Relaxed structures from a DFT study of As on O's site in Ga2O3 (R-3c)

They can include metastable forms and reference structures, such as a clean host or a free molecule. Learned potentials proposed many of the starting structures, and made any amorphous part.

A periodic cell (AsGa32O47, charge +4, net moment 1 μB), relaxed in HSE06:
80
Lattice="-4.9855 -8.6352 0 -9.971 0 0 -4.9855 -2.8784 -8.9624" pbc="T T T"
Ga -14.899 -8.623 -8.668
Ga -9.917 -8.552 -8.665
Ga -12.393 -4.369 -8.659
Ga -7.513 -4.304 -8.65
Ga -4.946 -2.857 -8.519
O -8.919 -10.011 -7.923
O -16.656 -8.685 -7.905
O -11.649 -8.747 -7.892
O -14.157 -7.053 -7.851
O -6.484 -5.728 -7.906
O -14.145 -4.462 -7.913
O -6.71 -2.742 -7.895
O -13.949 -10.076 -7.848
O -9.184 -7.046 -7.788
O -11.45 -5.755 -7.784
O -9.191 -4.436 -7.78
O -11.71 -2.753 -7.832
Ga -12.422 -7.22 -7.015
Ga -7.44 -7.121 -7.019
Ga -9.955 -2.866 -7.007
Ga -17.324 -9.909 -6.604
Ga -12.444 -10.098 -6.481
Ga -14.915 -5.789 -6.493
Ga -9.951 -5.756 -6.275
As -4.686 -2.885 -5.807
O -15.717 -10.207 -5.651
O -8.231 -8.567 -5.614
O -13.171 -8.509 -5.643
O -15.924 -7.188 -5.647
O -10.928 -7.219 -5.556
O -8.189 -5.883 -5.562
O -13.208 -5.837 -5.6
O -5.738 -4.275 -5.582
O -10.75 -4.179 -5.556
O -8.423 -2.882 -5.602
O -10.769 -10.179 -5.517
Ga -14.925 -8.634 -4.927
Ga -9.928 -8.639 -4.708
Ga -7.454 -4.289 -4.717
Ga -12.392 -4.432 -4.621
Ga -12.414 -7.246 -4.193
Ga -7.446 -7.171 -4.191
Ga -9.958 -2.895 -4.198
O -6.472 -8.633 -3.425
O -14.168 -7.33 -3.425
O -9.177 -7.34 -3.355
O -8.962 -4.316 -3.36
O -11.703 -2.988 -3.362
O -9.195 -1.312 -3.43
O -11.478 -8.652 -3.29
O -11.682 -5.671 -3.318
O -6.674 -5.649 -3.301
O -3.955 -4.337 -3.316
O -6.71 -3.014 -3.303
O -4.183 -1.307 -3.314
Ga -4.956 -2.883 -2.73
Ga -4.927 -5.815 -2.568
Ga -7.517 -1.449 -2.561
Ga -2.433 -1.381 -2.554
Ga -9.924 -5.763 -2.55
Ga -14.933 -8.638 -2.206
Ga -9.931 -8.596 -1.912
Ga -12.402 -4.337 -1.88
Ga -7.484 -4.331 -1.92
O -5.664 -4.335 -1.197
O -3.33 -2.765 -1.194
O -5.866 -1.517 -1.175
O -8.192 -8.785 -1.122
O -10.686 -7.062 -1.109
O -8.435 -5.758 -1.12
O -13.446 -5.748 -1.14
O -10.678 -4.444 -1.142
O -8.189 -2.727 -1.13
O -10.846 -1.351 -1.064
O -13.306 -8.741 -1.05
O -5.664 -7.195 -1.036
Ga -12.411 -7.157 -0.383
Ga -7.485 -7.185 -0.318
Ga -9.926 -2.911 -0.336
Ga -4.955 -2.865 -0.051

A periodic cell (AsGa32O47, charge +3), relaxed in HSE06:
80
Lattice="-4.9855 -8.6352 0 -9.971 0 0 -4.9855 -2.8784 -8.9624" pbc="T T T"
Ga -14.904 -8.646 -8.685
Ga -9.954 -8.559 -8.722
Ga -12.388 -4.378 -8.722
Ga -7.501 -4.327 -8.702
O -8.895 -9.967 -7.976
O -14.153 -4.552 -7.992
O -13.961 -10.098 -7.86
O -11.678 -8.764 -7.913
O -16.651 -8.688 -7.917
O -14.169 -7.084 -7.872
O -6.494 -5.759 -7.94
Ga -4.884 -2.872 -7.947
O -6.71 -2.75 -7.936
O -9.197 -7.055 -7.841
O -11.457 -5.777 -7.839
O -9.198 -4.454 -7.839
O -11.744 -2.763 -7.819
Ga -7.461 -7.136 -7.052
Ga -12.437 -7.224 -7.045
Ga -9.966 -2.897 -7.035
Ga -17.317 -9.909 -6.626
Ga -12.492 -10.087 -6.497
Ga -14.942 -5.82 -6.522
Ga -9.963 -5.781 -6.386
O -15.722 -10.219 -5.657
O -15.943 -7.214 -5.655
O -5.841 -4.318 -5.672
O -10.831 -10.112 -5.565
O -8.251 -8.597 -5.626
O -13.21 -8.507 -5.648
O -10.957 -7.215 -5.602
O -8.224 -5.923 -5.609
O -13.232 -5.836 -5.632
O -10.737 -4.212 -5.604
O -8.442 -2.897 -5.627
As -4.749 -2.897 -5.577
Ga -14.949 -8.648 -4.861
Ga -7.505 -4.34 -4.753
Ga -9.959 -8.608 -4.729
Ga -12.332 -4.515 -4.636
Ga -12.446 -7.289 -4.205
Ga -7.453 -7.202 -4.213
Ga -9.966 -2.894 -4.225
O -6.469 -8.643 -3.42
O -14.178 -7.376 -3.415
O -9.181 -7.338 -3.385
O -8.978 -4.327 -3.396
O -11.742 -3.029 -3.445
O -9.209 -1.335 -3.417
O -11.473 -8.662 -3.32
O -11.664 -5.733 -3.342
O -6.703 -5.655 -3.349
O -3.915 -4.468 -3.29
O -6.713 -3.031 -3.316
O -4.179 -1.239 -3.262
Ga -4.886 -2.922 -3.142
Ga -4.976 -5.877 -2.551
Ga -9.919 -5.78 -2.569
Ga -7.507 -1.452 -2.563
Ga -2.409 -1.413 -2.551
Ga -14.937 -8.67 -2.077
Ga -9.933 -8.623 -1.902
Ga -12.429 -4.369 -1.881
Ga -7.471 -4.35 -1.941
O -10.69 -4.47 -1.181
O -5.689 -4.404 -1.19
O -8.202 -2.771 -1.173
O -3.314 -2.78 -1.225
O -10.925 -1.45 -1.166
O -13.249 -8.787 -1.105
O -8.193 -8.779 -1.119
O -10.687 -7.083 -1.111
O -5.695 -7.128 -1.127
O -13.432 -5.779 -1.149
O -8.446 -5.773 -1.145
O -5.922 -1.477 -1.14
Ga -12.428 -7.194 -0.421
Ga -7.463 -7.194 -0.353
Ga -9.94 -2.925 -0.391
Ga -4.967 -2.879 -0.189

A periodic cell (AsGa32O47, charge +2, net moment 1 μB), relaxed in HSE06:
80
Lattice="-4.9855 -8.6352 0 -9.971 0 0 -4.9855 -2.8784 -8.9624" pbc="T T T"
Ga -12.505 -4.452 -8.761
Ga -10.045 -8.612 -8.692
Ga -7.544 -4.329 -8.74
Ga -14.981 -8.638 -8.644
O -9.122 -10.111 -8.024
O -9.258 -7.048 -7.864
O -6.517 -5.704 -7.864
O -14.244 -4.486 -7.889
O -9.243 -4.456 -7.862
O -6.839 -2.756 -7.902
O -14.017 -10.084 -7.844
O -11.745 -8.782 -7.841
O -16.74 -8.698 -7.814
O -14.223 -7.081 -7.82
O -11.509 -5.792 -7.834
O -11.781 -2.983 -7.705
Ga -5.155 -2.884 -7.204
Ga -7.549 -7.019 -7.061
Ga -12.477 -7.217 -7.005
Ga -9.863 -2.914 -6.967
Ga -12.464 -10.055 -6.423
Ga -14.935 -5.781 -6.416
Ga -9.993 -5.772 -6.422
As -12.886 -2.854 -6.245
Ga -17.032 -9.432 -6.116
O -10.675 -10.254 -5.643
O -15.435 -10.126 -5.557
O -13.145 -8.514 -5.559
O -8.303 -8.262 -5.552
O -15.928 -7.228 -5.6
O -10.934 -7.205 -5.574
O -13.213 -5.959 -5.57
O -8.231 -5.815 -5.63
O -5.689 -4.168 -5.617
O -8.4 -2.876 -5.594
O -10.646 -4.202 -5.544
Ga -9.982 -8.671 -4.767
Ga -7.467 -4.315 -4.796
Ga -14.828 -8.55 -4.666
Ga -12.368 -4.518 -4.626
Ga -12.408 -7.258 -4.163
Ga -7.511 -7.151 -4.128
Ga -9.924 -2.866 -4.121
Ga -5.101 -2.924 -4.119
O -4.174 -1.395 -3.518
O -6.515 -8.647 -3.415
O -6.714 -5.606 -3.383
O -4.004 -4.314 -3.397
O -11.688 -3.026 -3.363
O -11.442 -8.681 -3.34
O -14.153 -7.325 -3.316
O -9.242 -7.327 -3.29
O -11.704 -5.693 -3.292
O -8.99 -4.331 -3.338
O -6.773 -3.014 -3.347
O -9.201 -1.298 -3.297
Ga -2.504 -1.441 -2.578
Ga -9.965 -5.751 -2.498
Ga -4.991 -5.762 -2.537
Ga -7.484 -1.441 -2.524
Ga -14.97 -8.649 -1.896
Ga -10.023 -8.594 -1.894
Ga -12.483 -4.306 -1.886
Ga -7.508 -4.343 -1.946
O -8.281 -8.786 -1.17
O -5.815 -7.076 -1.186
O -13.216 -8.792 -1.1
O -8.5 -5.768 -1.11
O -13.486 -5.727 -1.132
O -10.756 -4.463 -1.101
O -5.774 -4.454 -1.137
O -8.273 -2.79 -1.129
O -3.29 -2.75 -1.143
O -5.974 -1.464 -1.137
O -10.989 -1.447 -1.139
O -10.812 -7.099 -1.005
Ga -12.581 -7.174 -0.278
Ga -7.53 -7.211 -0.33
Ga -10.015 -2.896 -0.305
Ga -5.015 -2.897 -0.299

A periodic cell (AsGa32O47, charge +1), relaxed in HSE06:
80
Lattice="-4.9855 -8.6352 0 -9.971 0 0 -4.9855 -2.8784 -8.9624" pbc="T T T"
Ga -10.067 -8.563 -8.722
Ga -12.514 -4.442 -8.739
Ga -7.521 -4.323 -8.719
Ga -14.978 -8.656 -8.631
O -9.139 -10.009 -8.092
O -11.76 -8.773 -7.853
O -9.244 -7.034 -7.86
O -6.526 -5.723 -7.864
O -14.269 -4.537 -7.937
O -9.23 -4.447 -7.863
O -6.795 -2.749 -7.894
O -14.015 -10.111 -7.838
O -16.734 -8.722 -7.794
O -14.229 -7.104 -7.818
O -11.504 -5.794 -7.833
O -11.808 -2.992 -7.67
Ga -5.074 -2.815 -7.226
Ga -12.488 -7.216 -7.003
Ga -7.526 -7.052 -7.045
Ga -9.91 -2.93 -6.95
Ga -12.464 -10.073 -6.424
Ga -14.941 -5.757 -6.422
Ga -9.972 -5.789 -6.422
As -12.986 -2.929 -6.198
Ga -17.098 -9.531 -6.123
O -10.709 -10.23 -5.615
O -15.46 -10.134 -5.559
O -13.154 -8.527 -5.564
O -8.296 -8.279 -5.552
O -15.925 -7.209 -5.596
O -10.931 -7.215 -5.581
O -13.212 -5.978 -5.577
O -8.22 -5.839 -5.615
O -5.722 -4.187 -5.588
O -8.401 -2.877 -5.584
O -10.568 -4.236 -5.523
Ga -9.987 -8.671 -4.76
Ga -7.473 -4.323 -4.794
Ga -14.847 -8.553 -4.693
Ga -12.319 -4.496 -4.663
Ga -12.419 -7.252 -4.176
Ga -7.498 -7.152 -4.135
Ga -9.911 -2.867 -4.122
Ga -5.112 -2.928 -4.135
O -4.178 -1.396 -3.508
O -6.516 -8.65 -3.417
O -6.716 -5.605 -3.368
O -4.004 -4.304 -3.397
O -11.449 -8.666 -3.328
O -14.158 -7.329 -3.329
O -9.238 -7.329 -3.291
O -11.693 -5.69 -3.314
O -8.979 -4.334 -3.326
O -11.649 -3.028 -3.31
O -6.773 -3.006 -3.336
O -9.199 -1.293 -3.302
Ga -4.976 -5.753 -2.557
Ga -2.501 -1.444 -2.57
Ga -9.965 -5.75 -2.495
Ga -7.486 -1.436 -2.517
Ga -14.975 -8.639 -1.907
Ga -10.019 -8.591 -1.891
Ga -12.476 -4.283 -1.916
Ga -7.504 -4.344 -1.946
O -8.277 -8.78 -1.162
O -5.829 -7.065 -1.219
O -13.47 -5.702 -1.178
O -13.225 -8.785 -1.097
O -8.5 -5.772 -1.107
O -10.755 -4.474 -1.093
O -5.769 -4.431 -1.133
O -8.262 -2.79 -1.137
O -3.285 -2.736 -1.142
O -10.99 -1.437 -1.137
O -5.974 -1.448 -1.128
O -10.815 -7.096 -1.003
Ga -12.599 -7.151 -0.279
Ga -7.519 -7.21 -0.325
Ga -10.011 -2.903 -0.312
Ga -5.003 -2.868 -0.291

A periodic cell (AsGa32O47, net moment 1 μB), relaxed in HSE06:
80
Lattice="-4.9855 -8.6352 0 -9.971 0 0 -4.9855 -2.8784 -8.9624" pbc="T T T"
Ga -14.938 -8.616 -8.684
Ga -9.992 -8.599 -8.687
Ga -12.465 -4.307 -8.653
Ga -7.496 -4.314 -8.705
O -9.027 -10.022 -7.956
O -13.979 -10.063 -7.859
O -16.682 -8.658 -7.878
O -11.726 -8.749 -7.863
O -9.215 -7.035 -7.863
O -6.494 -5.716 -7.862
O -9.206 -4.444 -7.869
O -11.64 -2.735 -7.924
O -6.778 -2.735 -7.882
O -14.208 -7.055 -7.842
O -11.493 -5.74 -7.821
O -14.214 -4.433 -7.839
Ga -5.091 -2.786 -7.127
Ga -12.472 -7.2 -7.024
Ga -7.484 -7.08 -7.025
Ga -9.944 -2.897 -7.031
Ga -17.215 -9.77 -6.483
Ga -9.951 -5.798 -6.456
Ga -12.513 -10.057 -6.425
Ga -14.952 -5.726 -6.405
O -15.56 -10.152 -5.628
O -10.812 -10.169 -5.62
O -13.221 -8.517 -5.591
O -8.239 -8.39 -5.619
O -15.929 -7.183 -5.603
O -10.943 -7.212 -5.602
O -13.222 -6.005 -5.587
O -8.236 -5.88 -5.614
O -10.579 -4.247 -5.577
O -5.829 -4.23 -5.583
As -13.266 -2.879 -5.609
O -8.449 -2.881 -5.603
Ga -9.967 -8.669 -4.801
Ga -14.934 -8.597 -4.751
Ga -7.529 -4.339 -4.782
Ga -12.234 -4.62 -4.717
Ga -12.468 -7.313 -4.181
Ga -7.487 -7.193 -4.181
Ga -9.945 -2.861 -4.173
Ga -5.094 -2.973 -4.079
O -6.507 -8.654 -3.387
O -9.221 -7.335 -3.361
O -4.242 -1.327 -3.372
O -11.478 -8.677 -3.344
O -14.198 -7.354 -3.343
O -11.697 -5.733 -3.325
O -6.742 -5.641 -3.341
O -4.039 -4.371 -3.256
O -8.995 -4.331 -3.347
O -11.635 -3.023 -3.278
O -6.779 -3.021 -3.323
O -9.208 -1.311 -3.337
Ga -2.493 -1.452 -2.554
Ga -9.954 -5.777 -2.518
Ga -5.006 -5.794 -2.519
Ga -7.496 -1.445 -2.499
Ga -14.971 -8.65 -1.942
Ga -9.978 -8.637 -1.946
Ga -12.489 -4.307 -1.916
Ga -7.493 -4.323 -1.932
O -5.772 -7.077 -1.155
O -13.234 -8.784 -1.12
O -8.242 -8.763 -1.145
O -10.735 -7.068 -1.121
O -13.437 -5.757 -1.121
O -8.469 -5.759 -1.12
O -10.732 -4.453 -1.119
O -5.77 -4.442 -1.091
O -8.243 -2.758 -1.1
O -3.264 -2.736 -1.124
O -5.97 -1.452 -1.135
O -10.958 -1.429 -1.11
Ga -12.492 -7.21 -0.325
Ga -7.492 -7.195 -0.312
Ga -9.979 -2.878 -0.297
Ga -5 -2.866 -0.302

A periodic cell (AsGa32O47, charge -1), relaxed in HSE06:
80
Lattice="-4.9855 -8.6352 0 -9.971 0 0 -4.9855 -2.8784 -8.9624" pbc="T T T"
Ga -14.944 -8.632 -8.678
Ga -9.987 -8.59 -8.689
Ga -7.487 -4.311 -8.702
Ga -12.467 -4.309 -8.643
O -9.024 -10.006 -7.988
O -13.968 -10.068 -7.85
O -11.723 -8.746 -7.875
O -9.217 -7.031 -7.858
O -6.512 -5.744 -7.884
O -14.239 -4.517 -7.943
O -9.203 -4.443 -7.864
O -11.627 -2.736 -7.944
O -6.742 -2.741 -7.875
O -16.679 -8.683 -7.844
O -14.209 -7.086 -7.847
O -11.495 -5.744 -7.816
Ga -5.027 -2.838 -7.166
Ga -12.477 -7.21 -7.026
Ga -7.485 -7.096 -7.019
Ga -9.948 -2.893 -7.03
Ga -12.485 -10.068 -6.417
Ga -17.252 -9.807 -6.443
Ga -9.948 -5.796 -6.446
Ga -14.96 -5.733 -6.429
O -15.566 -10.164 -5.622
O -10.819 -10.121 -5.607
O -13.223 -8.527 -5.594
O -8.249 -8.374 -5.609
O -15.931 -7.19 -5.603
O -10.945 -7.205 -5.602
O -13.233 -6.026 -5.6
O -8.235 -5.872 -5.613
O -5.836 -4.276 -5.602
O -10.58 -4.237 -5.586
As -13.367 -2.878 -5.596
O -8.443 -2.881 -5.603
Ga -9.974 -8.662 -4.778
Ga -14.936 -8.602 -4.763
Ga -12.266 -4.594 -4.772
Ga -7.5 -4.327 -4.79
Ga -12.471 -7.299 -4.187
Ga -7.492 -7.184 -4.182
Ga -9.951 -2.865 -4.175
Ga -5.027 -2.92 -4.03
O -6.51 -8.649 -3.391
O -9.223 -7.301 -3.361
O -11.696 -5.708 -3.361
O -8.984 -4.323 -3.357
O -11.498 -8.65 -3.323
O -14.202 -7.359 -3.349
O -6.74 -5.644 -3.329
O -11.625 -3.016 -3.259
O -6.744 -3.014 -3.331
O -9.206 -1.312 -3.342
O -4.27 -1.238 -3.26
O -4.04 -4.39 -3.217
Ga -2.496 -1.448 -2.56
Ga -9.959 -5.759 -2.528
Ga -5.003 -5.804 -2.515
Ga -7.489 -1.447 -2.503
Ga -14.97 -8.656 -1.948
Ga -9.974 -8.625 -1.915
Ga -12.494 -4.305 -1.937
Ga -7.482 -4.33 -1.943
O -5.769 -7.079 -1.164
O -13.239 -8.787 -1.12
O -8.232 -8.744 -1.109
O -10.738 -7.055 -1.119
O -13.421 -5.758 -1.121
O -8.467 -5.759 -1.121
O -10.735 -4.464 -1.125
O -5.768 -4.44 -1.079
O -8.233 -2.774 -1.135
O -3.269 -2.733 -1.124
O -10.968 -1.429 -1.126
O -5.982 -1.45 -1.113
Ga -12.496 -7.211 -0.31
Ga -7.482 -7.186 -0.3
Ga -9.974 -2.89 -0.328
Ga -4.998 -2.86 -0.295

A periodic cell (AsGa32O47, charge +7), relaxed in HSE06:
80
Lattice="-4.9855 -8.6352 0 -9.971 0 0 -4.9855 -2.8784 -8.9624" pbc="T T T"
Ga -14.923 -8.611 -8.651
Ga -7.513 -4.28 -8.654
Ga -9.986 -8.615 -8.65
O -16.697 -8.71 -7.909
O -8.892 -10.105 -7.757
O -13.959 -10.011 -7.808
O -11.672 -8.833 -7.829
O -14.196 -6.962 -7.783
O -9.236 -7.024 -7.841
O -11.73 -5.704 -7.813
O -6.443 -5.682 -7.845
O -9.302 -4.475 -7.764
O -6.797 -2.737 -7.828
O -13.875 -4.219 -7.669
O -11.738 -3.06 -7.623
Ga -12.498 -7.402 -7.05
Ga -5.132 -2.759 -7.069
Ga -7.462 -7.114 -7.031
Ga -9.843 -2.808 -7.024
As -12.347 -4.496 -6.776
Ga -17.357 -9.787 -6.521
Ga -12.472 -10.084 -6.389
Ga -9.839 -5.884 -6.375
Ga -15.089 -5.757 -6.387
O -15.777 -10.253 -5.632
O -10.677 -10.231 -5.59
O -13.224 -8.466 -5.581
O -8.249 -8.433 -5.615
O -15.963 -7.199 -5.613
O -11.03 -7.164 -5.629
O -8.176 -5.866 -5.592
O -13.254 -5.437 -5.612
O -11.051 -4.356 -5.599
O -5.648 -4.094 -5.614
O -8.529 -2.876 -5.567
Ga -14.994 -8.599 -4.779
Ga -9.942 -8.632 -4.786
Ga -7.497 -4.311 -4.761
Ga -12.433 -7.323 -4.093
Ga -7.483 -7.175 -4.133
Ga -12.405 -4.464 -4.144
Ga -9.952 -2.8 -4.089
Ga -5.104 -2.866 -4.047
O -11.414 -8.7 -3.398
O -6.494 -8.617 -3.361
O -9.227 -7.342 -3.356
O -14.202 -7.232 -3.438
O -6.742 -5.584 -3.353
O -9.075 -4.328 -3.411
O -6.81 -3.035 -3.38
O -4.169 -1.361 -3.448
O -9.245 -1.221 -3.408
O -11.668 -2.99 -3.29
O -11.729 -5.819 -3.161
O -4.048 -4.228 -3.244
Ga -7.514 -1.433 -2.81
Ga -9.93 -5.782 -2.508
Ga -5.033 -5.747 -2.521
Ga -2.498 -1.391 -2.526
Ga -15.02 -8.586 -1.966
Ga -9.951 -8.616 -1.944
Ga -7.495 -4.325 -1.929
Ga -12.491 -4.263 -1.598
O -13.22 -8.61 -1.259
O -8.348 -2.721 -1.223
O -5.941 -1.472 -1.2
O -8.24 -8.767 -1.113
O -5.734 -7.034 -1.101
O -13.53 -5.689 -1.066
O -8.483 -5.731 -1.097
O -10.737 -4.488 -1.083
O -5.799 -4.386 -1.051
O -3.232 -2.672 -1.053
O -10.908 -1.398 -1.064
O -10.722 -7.137 -1.012
Ga -12.49 -7.072 -0.439
Ga -10.037 -2.923 -0.374
Ga -7.484 -7.187 -0.333
Ga -4.956 -2.853 -0.335
Ga -7.543 -1.347 -0.268

A periodic cell (AsGa32O47, charge +6, net moment 1 μB), relaxed in HSE06:
80
Lattice="-4.9855 -8.6352 0 -9.971 0 0 -4.9855 -2.8784 -8.9624" pbc="T T T"
Ga -14.928 -8.603 -8.654
Ga -7.497 -4.28 -8.664
Ga -9.997 -8.61 -8.639
O -16.703 -8.703 -7.906
O -8.908 -10.098 -7.764
O -13.96 -10.007 -7.825
O -11.694 -8.779 -7.819
O -14.204 -6.97 -7.802
O -9.259 -7.011 -7.836
O -6.45 -5.685 -7.834
O -9.273 -4.467 -7.798
O -6.798 -2.719 -7.841
O -11.77 -5.555 -7.712
O -13.954 -4.234 -7.71
O -11.701 -2.984 -7.708
Ga -5.135 -2.774 -7.077
Ga -12.496 -7.306 -7.019
Ga -7.48 -7.112 -7.024
Ga -9.838 -2.815 -7.05
As -12.448 -4.297 -6.648
Ga -17.358 -9.809 -6.527
Ga -12.474 -10.05 -6.401
Ga -15.069 -5.774 -6.379
Ga -9.877 -5.839 -6.374
O -15.77 -10.253 -5.639
O -10.679 -10.233 -5.6
O -13.234 -8.461 -5.582
O -8.247 -8.447 -5.618
O -15.965 -7.207 -5.603
O -11.009 -7.177 -5.617
O -8.189 -5.868 -5.596
O -13.243 -5.623 -5.603
O -10.941 -4.358 -5.576
O -5.649 -4.106 -5.611
O -8.513 -2.872 -5.59
Ga -14.994 -8.618 -4.773
Ga -9.947 -8.632 -4.794
Ga -7.494 -4.31 -4.772
Ga -12.43 -4.46 -4.186
Ga -12.441 -7.309 -4.109
Ga -7.482 -7.18 -4.14
Ga -5.106 -2.868 -4.062
Ga -9.965 -2.834 -4.131
O -4.171 -1.365 -3.453
O -11.429 -8.699 -3.396
O -6.496 -8.623 -3.358
O -14.202 -7.264 -3.397
O -9.227 -7.344 -3.359
O -6.734 -5.592 -3.354
O -9.059 -4.333 -3.407
O -6.811 -3.028 -3.385
O -9.255 -1.252 -3.411
O -4.061 -4.242 -3.257
O -11.674 -3.006 -3.296
O -11.739 -5.795 -3.165
Ga -7.527 -1.432 -2.771
Ga -9.933 -5.783 -2.512
Ga -5.029 -5.759 -2.513
Ga -2.494 -1.405 -2.534
Ga -15.004 -8.597 -1.959
Ga -9.954 -8.619 -1.952
Ga -7.495 -4.327 -1.941
Ga -12.47 -4.291 -1.627
O -13.206 -8.67 -1.232
O -8.327 -2.733 -1.215
O -5.92 -1.488 -1.211
O -8.239 -8.771 -1.124
O -5.735 -7.039 -1.092
O -13.522 -5.704 -1.06
O -8.479 -5.738 -1.109
O -10.721 -4.48 -1.084
O -3.21 -2.695 -1.069
O -10.909 -1.404 -1.066
O -10.728 -7.129 -1.032
O -5.8 -4.381 -1.046
Ga -12.494 -7.112 -0.417
Ga -10.017 -2.914 -0.352
Ga -7.491 -7.183 -0.332
Ga -4.925 -2.855 -0.341
Ga -7.489 -1.407 -0.202

A periodic cell (AsGa32O47, charge +7), relaxed in DD-RSH-CAM:
80
Lattice="-4.9855 -8.6352 0 -9.971 0 0 -4.9855 -2.8784 -8.9624" pbc="T T T"
Ga -14.923 -8.613 -8.659
Ga -9.989 -8.608 -8.659
Ga -7.507 -4.277 -8.665
O -16.692 -8.699 -7.912
O -8.888 -10.101 -7.753
O -13.958 -10.016 -7.814
O -11.675 -8.832 -7.836
O -14.197 -6.964 -7.783
O -9.235 -7.026 -7.839
O -11.729 -5.708 -7.795
O -6.441 -5.678 -7.847
O -9.297 -4.477 -7.765
O -6.794 -2.734 -7.836
O -13.866 -4.209 -7.661
O -11.728 -3.073 -7.614
Ga -5.136 -2.75 -7.068
Ga -12.502 -7.407 -7.047
Ga -7.459 -7.107 -7.02
Ga -9.837 -2.812 -7.02
As -12.345 -4.497 -6.775
Ga -17.346 -9.766 -6.531
Ga -12.474 -10.087 -6.402
Ga -9.842 -5.895 -6.382
Ga -15.091 -5.748 -6.394
O -15.773 -10.244 -5.637
O -10.678 -10.231 -5.593
O -13.223 -8.467 -5.584
O -8.246 -8.43 -5.608
O -15.961 -7.189 -5.611
O -11.029 -7.173 -5.628
O -8.181 -5.867 -5.591
O -13.259 -5.416 -5.615
O -11.055 -4.362 -5.603
O -5.655 -4.091 -5.614
O -8.53 -2.877 -5.568
Ga -14.991 -8.592 -4.775
Ga -9.938 -8.641 -4.777
Ga -7.507 -4.313 -4.751
Ga -12.424 -7.335 -4.093
Ga -7.484 -7.176 -4.137
Ga -12.402 -4.474 -4.142
Ga -9.955 -2.795 -4.091
Ga -5.113 -2.877 -4.045
O -11.417 -8.709 -3.391
O -6.491 -8.617 -3.361
O -9.227 -7.347 -3.352
O -14.196 -7.239 -3.437
O -6.744 -5.585 -3.35
O -9.076 -4.324 -3.409
O -6.815 -3.037 -3.376
O -4.174 -1.368 -3.448
O -9.243 -1.223 -3.408
O -11.673 -2.991 -3.302
O -11.719 -5.827 -3.176
O -4.048 -4.237 -3.249
Ga -7.517 -1.439 -2.802
Ga -9.928 -5.783 -2.509
Ga -5.032 -5.752 -2.524
Ga -2.501 -1.39 -2.53
Ga -15.022 -8.588 -1.967
Ga -9.953 -8.614 -1.941
Ga -7.492 -4.327 -1.927
Ga -12.496 -4.259 -1.597
O -13.227 -8.612 -1.244
O -8.343 -2.721 -1.211
O -5.942 -1.465 -1.183
O -8.239 -8.767 -1.117
O -5.734 -7.031 -1.107
O -13.53 -5.686 -1.069
O -8.487 -5.731 -1.1
O -10.743 -4.487 -1.087
O -3.232 -2.672 -1.054
O -10.909 -1.404 -1.072
O -10.728 -7.133 -1.015
O -5.796 -4.381 -1.048
Ga -12.497 -7.067 -0.442
Ga -10.038 -2.929 -0.377
Ga -7.484 -7.186 -0.332
Ga -4.952 -2.846 -0.33
Ga -7.546 -1.344 -0.258

A periodic cell (AsGa32O47, charge +6, net moment 1 μB), relaxed in DD-RSH-CAM:
80
Lattice="-4.9855 -8.6352 0 -9.971 0 0 -4.9855 -2.8784 -8.9624" pbc="T T T"
Ga -14.929 -8.607 -8.661
Ga -7.49 -4.277 -8.672
Ga -10.001 -8.603 -8.648
O -16.698 -8.699 -7.905
O -8.906 -10.091 -7.766
O -13.96 -10.012 -7.829
O -11.697 -8.776 -7.824
O -14.207 -6.973 -7.805
O -9.258 -7.01 -7.835
O -6.449 -5.684 -7.836
O -9.265 -4.467 -7.801
O -6.794 -2.716 -7.846
O -11.777 -5.561 -7.711
O -13.945 -4.223 -7.69
O -11.699 -2.998 -7.689
Ga -5.135 -2.764 -7.073
Ga -12.503 -7.309 -7.014
Ga -7.477 -7.108 -7.015
Ga -9.835 -2.821 -7.046
As -12.441 -4.308 -6.653
Ga -17.349 -9.799 -6.535
Ga -12.476 -10.051 -6.412
Ga -15.071 -5.765 -6.387
Ga -9.88 -5.847 -6.38
O -15.763 -10.245 -5.638
O -10.68 -10.231 -5.603
O -13.232 -8.459 -5.583
O -8.243 -8.446 -5.614
O -15.963 -7.198 -5.6
O -11.009 -7.184 -5.616
O -8.194 -5.87 -5.596
O -13.243 -5.611 -5.614
O -10.95 -4.368 -5.588
O -5.658 -4.105 -5.608
O -8.516 -2.873 -5.591
Ga -14.991 -8.611 -4.768
Ga -9.944 -8.638 -4.786
Ga -7.503 -4.312 -4.764
Ga -12.431 -4.46 -4.188
Ga -12.432 -7.314 -4.109
Ga -7.482 -7.181 -4.144
Ga -5.115 -2.876 -4.062
Ga -9.965 -2.824 -4.131
O -4.177 -1.37 -3.451
O -11.43 -8.703 -3.391
O -6.494 -8.623 -3.356
O -14.196 -7.269 -3.396
O -9.227 -7.348 -3.356
O -6.738 -5.592 -3.351
O -9.061 -4.328 -3.408
O -6.816 -3.029 -3.381
O -9.251 -1.25 -3.41
O -4.062 -4.25 -3.264
O -11.675 -3.004 -3.303
O -11.731 -5.794 -3.18
Ga -7.528 -1.434 -2.764
Ga -9.932 -5.782 -2.514
Ga -5.029 -5.762 -2.515
Ga -2.498 -1.405 -2.535
Ga -15.006 -8.599 -1.959
Ga -9.956 -8.618 -1.95
Ga -7.492 -4.328 -1.94
Ga -12.472 -4.292 -1.631
O -13.21 -8.674 -1.218
O -8.323 -2.733 -1.205
O -5.92 -1.482 -1.195
O -8.237 -8.771 -1.127
O -5.736 -7.036 -1.097
O -13.522 -5.702 -1.063
O -8.483 -5.739 -1.113
O -10.725 -4.482 -1.086
O -3.208 -2.697 -1.071
O -10.907 -1.41 -1.068
O -10.736 -7.126 -1.035
O -5.795 -4.378 -1.046
Ga -12.503 -7.107 -0.419
Ga -10.018 -2.923 -0.354
Ga -7.491 -7.182 -0.33
Ga -4.918 -2.849 -0.338
Ga -7.489 -1.407 -0.19
